Relaxed structures: TaVMn2Ir2Al2

One point defect at a time was put into TaVMn2Ir2Al2: Ir-on-V antisite; Al-on-Mn antisite. The perfect cell has 32 atoms. Its lattice was held, and the atoms relaxed.

A neutral Ir-on-V antisite in TaVMn2Ir2Al2 (P-4m2), 32-atom cell, relaxed in r2SCAN:
{"group": "I-4m2", "cell": {"a": 8.455, "c": 11.98}, "sites": [["Al", "2a", 0, 0, 0], ["Al", "2b", 0, 0, 0.5], ["Al", "4f", 0, 0.5, 0.5013], ["Al", "8h", 0.2494, 0.2506, 0.75], ["Ir", "2d", 0, 0.5, 0.75], ["Ir", "8i", 0, 0.2428, 0.6253], ["Ir", "8i", 0, 0.2494, 0.1279], ["Mn", "8i", 0, 0.2512, 0.8694], ["Mn", "8i", 0, 0.2519, 0.3696], ["Ta", "8g", 0.2497, 0.2497, 0], ["V", "2c", 0, 0.5, 0.25], ["V", "4e", 0, 0, 0.25]]}

A neutral Ir-on-V antisite in TaVMn2Ir2Al2 (P-4m2), 32-atom cell, relaxed in PBEsol:
{"group": "I-4m2", "cell": {"a": 8.42, "c": 11.933}, "sites": [["Al", "2a", 0, 0, 0], ["Al", "2b", 0, 0, 0.5], ["Al", "4f", 0, 0.5, 0.5015], ["Al", "8h", 0.2495, 0.2505, 0.75], ["Ir", "2d", 0, 0.5, 0.75], ["Ir", "8i", 0, 0.2428, 0.6254], ["Ir", "8i", 0, 0.2496, 0.1279], ["Mn", "8i", 0, 0.2506, 0.8693], ["Mn", "8i", 0, 0.252, 0.3694], ["Ta", "8g", 0.2497, 0.2497, 0], ["V", "2c", 0, 0.5, 0.25], ["V", "4e", 0, 0, 0.2499]]}

A neutral Al-on-Mn antisite in TaVMn2Ir2Al2 (P-4m2), 32-atom cell, relaxed in r2SCAN:
32
Lattice="8.4552 0 0 0 -8.4552 0 -4.2276 -4.2276 -5.9899" pbc="T T T"
Ta 0 -8.441 -5.985
Al -2.099 -6.341 -5.98
Al 2.099 -6.341 -5.98
Ta 0 -4.242 -5.985
Ir -2.136 -8.482 -4.466
Ir 2.136 -8.482 -4.466
Ir -2.136 -4.201 -4.466
Ir 2.136 -4.201 -4.466
Mn 0 -10.569 -4.44
Mn 0 -6.341 -4.439
Mn 4.228 -6.341 -4.444
Al 4.228 -10.569 -4.334
Al 0 -8.441 -3.01
Al 4.228 -8.367 -2.955
V -2.098 -6.341 -3.011
V 2.098 -6.341 -3.011
Al 4.228 -4.316 -2.955
Al 0 -4.241 -3.01
V -2.032 -2.114 -2.951
V 2.032 -2.114 -2.951
Mn 2.112 -8.453 -1.558
Mn 6.343 -8.453 -1.558
Mn 2.112 -4.23 -1.558
Mn 6.343 -4.23 -1.558
Ir 4.228 -2.114 -1.579
Ir 0 -6.341 -1.527
Ir 4.228 -6.341 -1.511
Ir 0 -2.114 -1.523
Al 2.147 -6.341 -0.046
Al 6.308 -6.341 -0.046
Ta 0 -4.2 -0.034
Ta 0 -0.028 -0.034

A neutral Al-on-Mn antisite in TaVMn2Ir2Al2 (P-4m2), 32-atom cell, relaxed in PBEsol:
32
Lattice="8.42 0 0 0 -8.42 0 -4.21 -4.21 -5.9665" pbc="T T T"
Ta 0 -8.403 -5.961
Al -2.088 -6.315 -5.954
Al 2.088 -6.315 -5.954
Ta 0 -4.227 -5.961
Mn 0 -10.525 -4.416
Ir -2.128 -8.45 -4.445
Ir 2.128 -8.45 -4.445
Mn 0 -6.315 -4.422
Mn 4.21 -6.315 -4.427
Ir -2.128 -4.18 -4.445
Ir 2.128 -4.18 -4.445
Al 4.21 -10.525 -4.322
Al 0 -8.404 -2.999
V -2.088 -6.315 -3.002
V 2.088 -6.315 -3.002
Al 0 -4.226 -2.999
Al 4.21 -8.329 -2.942
Al 4.21 -4.301 -2.942
V -2.017 -2.105 -2.938
V 2.017 -2.105 -2.938
Mn 2.102 -8.423 -1.553
Mn 6.318 -8.423 -1.553
Mn 2.102 -4.207 -1.553
Mn 6.318 -4.207 -1.553
Ir 4.21 -2.105 -1.58
Ir 0 -6.315 -1.521
Ir 4.21 -6.315 -1.505
Ir 0 -2.105 -1.519
Al 2.14 -6.315 -0.049
Al 6.28 -6.315 -0.049
Ta 0 -4.18 -0.035
Ta 0 -0.03 -0.035
